Relaxed structures: Sn

Films of Sn with (100) faces were cut to different thicknesses. Each has the bulk's composition, and bare surfaces. The in-plane lattice was held at the bulk's, and all atoms relaxed.

The (100) surface of Sn (I41/amd), 8.9 Å film, relaxed in PBE (Quantum ESPRESSO):
6
Lattice="3.2274 0 0 0 5.9301 0 0 0 18.9318" pbc="T T F"
Sn 1.51 0 6.616
Sn 0.911 2.965 6.616
Sn 0.087 0 9.466
Sn 2.334 2.965 9.466
Sn 1.51 0 12.316
Sn 0.911 2.965 12.316
